Trigonal CsIn4I5 from first principles

This crystal was built from TlIn4I5 (R-3m) by replacing Tl by Cs.

Method
We optimised the atoms and lattice with plane-wave HSE06 in our DFT code, keeping the symmetry. For comparison we relaxed it with r2SCAN (our DFT code) and the machine-learned potential PET-OMat-S.

Computing times, on virtual CPUs of a shared AMD EPYC server
Method | k-points | One run
HSE06 (our DFT code) | 3×3×3 | 68 s on 2 CPUs
r2SCAN (our DFT code) | 6×6×6 | 84 s on 1 CPU
LAK (VASP) | 6×6×6 | not given
PBEsol0 (our DFT code) | 3×3×3 | 54 s on 2 CPUs
PET-OMat-S | n/a | under 1 s on 1 CPU
One run is the wall time to compute the 10-atom cell from scratch, at fixed geometry with those k-points, plus any analysis of its bands, orbitals and charges, which differs between methods. Semilocal runs correct the energies, forces and stresses of HSE06 (our DFT code) and PBEsol0 (our DFT code) for a coarse k-mesh, and a single run's time leaves them out.

Spin-orbit coupling is left out of the properties listed below, though the crystal holds I. The formation energy's elemental references include the I2 molecule. The HSE06 k-mesh is coarse, which can put its gap about 0.05 eV off.

Structure
The crystal is trigonal (R-3m). Its primitive cell in POSCAR format:
CsIn4I5
1.0
-5.0832 0 0
2.5416 -4.4022 0
2.5416 1.4674 20.7579
In I Cs
4 5 1
Direct
0.3966 0.1983 0.5949
0.6034 0.8017 0.4051
0.8099 0.405 0.2149
0.1901 0.595 0.7851
0 0.5 0.5
0.2068 0.1034 0.3102
0.7932 0.8966 0.6898
0.5878 0.2939 0.8816
0.4122 0.7061 0.1184
0 0 0

Properties
Property | HSE06 | r2SCAN | PET-OMat-S
Band gap (eV) | 2.16 | 1.72 | n/a
Formation energy (eV/atom) | −0.803 | −0.868 | −0.793
Volume per atom (Å³) | 46.45 | 45.45 | 46.72
Bulk modulus (GPa) | 13 | 14 | 12
Harmonic-mean electron mass (m_e) | 0.400 | 0.408 | n/a
Harmonic-mean hole mass (m_e) | 0.57 | 0.57 | n/a

In HSE06 the gap is indirect. Local-orbital WC in the program SIESTA disagrees on the volume per atom, giving 41.75 Å³. PBEsol in our DFT code disagrees on the band gap, giving 1.16 eV.

Stability
At 0 K, PBEsol in our DFT code finds no imaginary vibration at the zone centre.